Relaxed structures: AlBN2

Films of AlBN2 with (100) faces were cut to different thicknesses. Each has the bulk's composition, and bare surfaces. Indices refer to the conventional cell of the ordered crystal (P-4m2). On the cubic axes of the simpler crystal in which B and Al aren't told apart, (100) is of the type {110}. The in-plane lattice was held at the bulk's, and all atoms relaxed.

AlBN2 (P-4m2), relaxed in HSE06 (VASP):
{"group": "P-4m2", "cell": {"a": 2.787, "c": 8.19}, "sites": [["Al", "2g", 0, 0.5, 0.1442], ["B", "2g", 0, 0.5, 0.6057], ["N", "1b", 0.5, 0.5, 0], ["N", "1c", 0.5, 0.5, 0.5], ["N", "2e", 0, 0, 0.2898]]}

The (100) surface of AlBN2 (P-4m2), 4.2 Å film, relaxed in HSE06 (VASP):
12
Lattice="2.7854 0 0 0 8.1818 0 0 0 15.793" pbc="T T F"
N 1.393 0.054 6.399
Al 0 1.085 6.523
N 1.393 4.171 6.57
B 0 4.801 6.801
N 0 2.403 7.896
B 1.393 3.241 7.896
N 0 5.872 7.896
Al 1.393 7.125 7.896
B 0 4.801 8.992
N 1.393 4.171 9.223
Al 0 1.085 9.27
N 1.393 0.054 9.394

The (100) surface of AlBN2 (P-4m2), 4.2 Å film, relaxed in PBEsol (VASP):
12
Lattice="2.793 0 0 0 8.2228 0 0 0 15.793" pbc="T T F"
N 1.396 0.047 6.386
Al 0 1.095 6.517
N 1.396 4.192 6.565
B 0 4.821 6.798
N 0 2.424 7.896
B 1.396 3.26 7.896
N 0 5.899 7.896
Al 1.396 7.166 7.896
B 0 4.821 8.995
N 1.396 4.192 9.228
Al 0 1.095 9.276
N 1.396 0.047 9.407

The (100) surface of AlBN2 (P-4m2), 4.2 Å film, relaxed in r2SCAN (VASP):
12
Lattice="2.7976 0 0 0 8.2014 0 0 0 15.793" pbc="T T F"
N 1.399 0.052 6.4
Al 0 1.083 6.517
N 1.399 4.185 6.564
B 0 4.818 6.793
N 0 2.402 7.896
B 1.399 3.247 7.896
N 0 5.891 7.896
Al 1.399 7.141 7.896
B 0 4.818 9
N 1.399 4.185 9.229
Al 0 1.083 9.276
N 1.399 0.052 9.393

The (100) surface of AlBN2 (P-4m2), 7.0 Å film, relaxed in HSE06 (VASP):
20
Lattice="2.7854 0 0 0 8.1818 0 0 0 18.586" pbc="T T F"
N 1.393 0.056 6.333
Al 0 1.089 6.484
N 1.393 4.17 6.681
B 0 4.784 6.938
Al 1.393 7.089 7.76
N 0 2.357 7.851
B 1.393 3.211 7.921
N 0 5.878 7.948
Al 0 1.159 9.293
N 1.393 4.079 9.293
B 0 5.009 9.293
N 1.393 8.169 9.293
N 0 5.878 10.638
N 0 2.357 10.735
B 1.393 3.211 10.665
Al 1.393 7.089 10.826
B 0 4.784 11.648
N 1.393 4.17 11.905
Al 0 1.089 12.102
N 1.393 0.056 12.253

The (100) surface of AlBN2 (P-4m2), 7.0 Å film, relaxed in PBEsol (VASP):
20
Lattice="2.793 0 0 0 8.2228 0 0 0 18.586" pbc="T T F"
N 1.396 0.053 6.317
Al 0 1.103 6.474
N 1.396 4.189 6.675
B 0 4.802 6.933
Al 1.396 7.126 7.752
N 0 2.376 7.854
B 1.396 3.227 7.922
N 0 5.904 7.944
Al 0 1.16 9.293
N 1.396 4.101 9.293
B 0 5.036 9.293
N 1.396 8.204 9.293
N 0 5.904 10.642
N 0 2.376 10.732
B 1.396 3.227 10.664
Al 1.396 7.126 10.834
B 0 4.802 11.653
N 1.396 4.189 11.911
Al 0 1.103 12.112
N 1.396 0.053 12.269

The (100) surface of AlBN2 (P-4m2), 7.0 Å film, relaxed in r2SCAN (VASP):
20
Lattice="2.7976 0 0 0 8.2014 0 0 0 18.586" pbc="T T F"
N 1.399 0.053 6.331
Al 0 1.086 6.473
N 1.399 4.184 6.674
B 0 4.802 6.928
N 0 2.355 7.846
Al 1.399 7.108 7.758
B 1.399 3.215 7.913
N 0 5.898 7.943
Al 0 1.158 9.293
N 1.399 4.087 9.293
B 0 5.026 9.293
N 1.399 8.19 9.293
N 0 5.898 10.643
N 0 2.355 10.74
B 1.399 3.215 10.673
Al 1.399 7.108 10.827
B 0 4.802 11.658
N 1.399 4.184 11.912
Al 0 1.086 12.113
N 1.399 0.053 12.255

The (100) surface of AlBN2 (P-4m2), 9.8 Å film, relaxed in HSE06 (VASP):
28
Lattice="2.7854 0 0 0 8.1818 0 0 0 21.3789" pbc="T T F"
N 1.393 0.054 6.31
Al 0 1.089 6.469
N 1.393 4.186 6.721
B 0 4.794 6.987
Al 1.393 7.079 7.731
N 0 2.359 7.838
B 1.393 3.21 7.937
N 0 5.884 7.991
N 1.393 8.174 9.249
Al 0 1.165 9.269
N 1.393 4.075 9.345
B 0 4.978 9.374
N 0 2.342 10.689
B 1.393 3.208 10.689
N 0 5.824 10.689
Al 1.393 7.032 10.689
N 1.393 4.075 12.034
B 0 4.978 12.005
Al 0 1.165 12.11
N 1.393 8.174 12.13
B 1.393 3.21 13.442
N 0 5.884 13.388
N 0 2.359 13.541
Al 1.393 7.079 13.648
B 0 4.794 14.392
N 1.393 4.186 14.658
Al 0 1.089 14.91
N 1.393 0.054 15.069

The (100) surface of AlBN2 (P-4m2), 9.8 Å film, relaxed in PBEsol (VASP):
28
Lattice="2.793 0 0 0 8.2228 0 0 0 21.3789" pbc="T T F"
N 1.396 0.051 6.292
Al 0 1.103 6.457
N 1.396 4.206 6.714
B 0 4.814 6.98
Al 1.396 7.117 7.721
N 0 2.378 7.837
B 1.396 3.226 7.936
N 0 5.91 7.987
N 1.396 8.212 9.246
Al 0 1.169 9.266
N 1.396 4.096 9.341
B 0 5.003 9.37
N 0 2.36 10.689
B 1.396 3.225 10.689
N 0 5.847 10.689
Al 1.396 7.064 10.689
N 1.396 4.096 12.037
B 0 5.003 12.009
Al 0 1.169 12.113
N 1.396 8.212 12.133
B 1.396 3.226 13.443
N 0 5.91 13.392
N 0 2.378 13.542
Al 1.396 7.117 13.658
B 0 4.814 14.399
N 1.396 4.206 14.665
Al 0 1.103 14.922
N 1.396 0.051 15.087

The (100) surface of AlBN2 (P-4m2), 9.8 Å film, relaxed in r2SCAN (VASP):
28
Lattice="2.7976 0 0 0 8.2014 0 0 0 21.3789" pbc="T T F"
N 1.399 0.053 6.303
Al 0 1.087 6.452
N 1.399 4.198 6.71
B 0 4.812 6.973
Al 1.399 7.098 7.724
N 0 2.356 7.828
B 1.399 3.214 7.923
N 0 5.905 7.978
N 1.399 8.194 9.245
Al 0 1.163 9.263
N 1.399 4.085 9.342
B 0 4.994 9.373
N 0 2.338 10.689
B 1.399 3.211 10.689
N 0 5.848 10.689
Al 1.399 7.054 10.689
N 1.399 4.085 12.037
B 0 4.994 12.006
Al 0 1.163 12.116
N 1.399 8.194 12.134
N 0 5.905 13.401
B 1.399 3.214 13.456
N 0 2.356 13.551
Al 1.399 7.098 13.655
B 0 4.812 14.406
N 1.399 4.198 14.669
Al 0 1.087 14.927
N 1.399 0.053 15.075

The (100) surface of AlBN2 (P-4m2), 12.6 Å film, relaxed in HSE06 (VASP):
36
Lattice="2.7854 0 0 0 8.1818 0 0 0 24.1719" pbc="T T F"
N 1.393 0.06 6.304
Al 0 1.095 6.468
N 1.393 4.197 6.74
B 0 4.802 7.009
Al 1.393 7.082 7.724
N 0 2.365 7.839
B 1.393 3.215 7.948
N 0 5.892 8.01
N 1.393 8.179 9.236
Al 0 1.17 9.264
N 1.393 4.078 9.368
B 0 4.972 9.407
N 0 2.345 10.684
B 1.393 3.207 10.714
N 0 5.813 10.726
Al 1.393 7.014 10.654
Al 0 1.159 12.086
N 1.393 4.071 12.086
B 0 4.956 12.086
N 1.393 8.163 12.086
N 0 5.813 13.446
N 0 2.345 13.488
B 1.393 3.207 13.458
Al 1.393 7.014 13.518
N 1.393 4.078 14.804
B 0 4.972 14.764
Al 0 1.17 14.908
N 1.393 8.179 14.936
B 1.393 3.215 16.224
N 0 5.892 16.162
N 0 2.365 16.333
Al 1.393 7.082 16.448
B 0 4.802 17.163
N 1.393 4.197 17.432
Al 0 1.095 17.704
N 1.393 0.06 17.868

The (100) surface of AlBN2 (P-4m2), 12.6 Å film, relaxed in PBEsol (VASP):
36
Lattice="2.793 0 0 0 8.2228 0 0 0 24.1719" pbc="T T F"
N 1.396 0.056 6.283
Al 0 1.108 6.453
N 1.396 4.218 6.73
B 0 4.823 7
Al 1.396 7.12 7.711
N 0 2.384 7.834
B 1.396 3.231 7.943
N 0 5.918 8.005
N 1.396 8.218 9.23
Al 0 1.174 9.258
N 1.396 4.099 9.362
B 0 4.997 9.401
N 0 2.363 10.681
B 1.396 3.224 10.712
N 0 5.836 10.725
Al 1.396 7.046 10.65
Al 0 1.165 12.086
N 1.396 4.09 12.086
B 0 4.978 12.086
N 1.396 8.203 12.086
N 0 5.836 13.447
N 0 2.363 13.491
B 1.396 3.224 13.46
Al 1.396 7.046 13.522
N 1.396 4.099 14.81
B 0 4.997 14.771
Al 0 1.174 14.914
N 1.396 8.218 14.942
B 1.396 3.231 16.228
N 0 5.918 16.167
N 0 2.384 16.338
Al 1.396 7.12 16.461
B 0 4.823 17.172
N 1.396 4.218 17.442
Al 0 1.108 17.719
N 1.396 0.056 17.889

The (100) surface of AlBN2 (P-4m2), 12.6 Å film, relaxed in r2SCAN (VASP):
36
Lattice="2.7976 0 0 0 8.2014 0 0 0 24.1719" pbc="T T F"
N 1.399 0.057 6.291
Al 0 1.092 6.444
N 1.399 4.209 6.723
B 0 4.821 6.988
Al 1.399 7.101 7.711
N 0 2.362 7.821
B 1.399 3.218 7.925
N 0 5.913 7.99
N 1.399 8.199 9.227
Al 0 1.168 9.251
N 1.399 4.088 9.36
B 0 4.988 9.402
Al 1.399 7.037 10.649
N 0 2.341 10.678
B 1.399 3.211 10.708
N 0 5.837 10.72
Al 0 1.158 12.086
N 1.399 4.08 12.086
B 0 4.972 12.086
N 1.399 8.183 12.086
N 0 2.341 13.494
B 1.399 3.211 13.464
N 0 5.837 13.452
Al 1.399 7.037 13.523
N 1.399 4.088 14.812
B 0 4.988 14.77
Al 0 1.168 14.921
N 1.399 8.199 14.945
B 1.399 3.218 16.247
N 0 5.913 16.182
N 0 2.362 16.351
Al 1.399 7.101 16.46
B 0 4.821 17.184
N 1.399 4.209 17.449
Al 0 1.092 17.728
N 1.399 0.057 17.881
